Monoclinic LiEuB3S6 from first principles

The starting structure is that of LiSrB3S6 (Cc), with Sr replaced by Eu.

Method
VASP relaxed the atoms and the lattice in PBE+U, with PBE PAW potentials (Li_sv, B, S, Eu), a 520 eV cutoff, Gaussian smearing of 0.05 eV, U = 6 eV on Eu f and 3×3×3 k-points along the computed cell's own vectors. The spins are collinear and spin–orbit coupling is left out, so no moment has an orbital part. An atom's moment is the part within a sphere round it, so the atoms' moments needn't add up to the cell's. In a test, a search of spin orders like the one below ended with antiparallel spins for three in four known antiferromagnets, and with parallel ones for seven in eight ferromagnets.

Computing times, on virtual CPUs of a shared Intel Xeon server
Method | k-points | Work | Runs | Total CPU time
PBE+U (VASP) | 3×3×3 | 1 cell of 22 atoms, relaxed | 3 | 68 min
A total includes any relaxation, mostly from another method's geometry, and further runs for band edges, spin states, other properties or references, whose cells and meshes can differ.

The PBE+U formation energy is against the pure elements, each relaxed by the same method. It includes the fitted corrections of Wang et al. (2021) that the Materials Project uses: −0.503 eV for each S. In a test on known compounds, such values lay typically 0.05 eV per atom from measured enthalpies, and over 0.18 in one case of ten. It doesn't show whether the crystal is stable against other compounds.

Structure
The crystal is monoclinic (Cc). Its 22-atom cell in extended XYZ format, in Å:
22
Lattice="7.5114 -4.3714 0.019 7.5114 4.3714 0.019 -3.6512 0 7.2056" pbc="T T T"
Li 8.755 0.92 0.502
Li 6.93 -0.92 4.105
B 0.094 0.061 0.456
B 8.519 0.316 6.907
B 10.344 -0.316 3.304
B 2.826 -1.584 6.996
B -1.731 -0.061 4.059
B 4.652 1.584 3.393
S 4.826 -0.142 2.961
S 13.542 -0.792 0.151
S 8.763 0.463 3.058
S 1.158 -2.244 6.637
S -0.277 0.938 4.401
S 2.984 2.244 3.034
S 3.001 0.142 6.564
S 6.937 -0.463 6.661
S 7.879 -2.511 0.48
S 6.054 2.511 4.083
S 11.717 0.792 3.754
S 1.549 -0.938 0.798
Eu 3.807 1.016 0.203
Eu 1.981 -1.016 3.806

Spin moments in μB, in the same order of atoms:
PBE+U: 0.00 0.00 0.00 0.00 0.00 0.00 0.00 0.00 −0.01 0.00 −0.01 −0.01 −0.02 −0.01 −0.01 −0.01 0.00 0.00 0.00 −0.02 6.74 6.74

Results
Net spin moment of the 22-atom cell: PBE+U gives 14.00 μB
Formation energy: PBE+U gives −1.172 eV/atom
Volume: PBE+U gives 21.54 Å³ per atom

In PBE+U the state given has parallel spins, and a gap at the computed k-points. Its spins started with sizes of 7 μB on Eu. The crystal was first relaxed from a start with parallel spins, and one other pattern of signs was then tried at that geometry. The first state is the one given. The other had antiparallel spins that cancel, and lay within 1 meV per atom of Eu of it, above or below. So small a difference leaves the true order open. The relaxation kept the symmetry of the atoms and their starting spins. Any distortions of under 0.02 Å were then averaged out.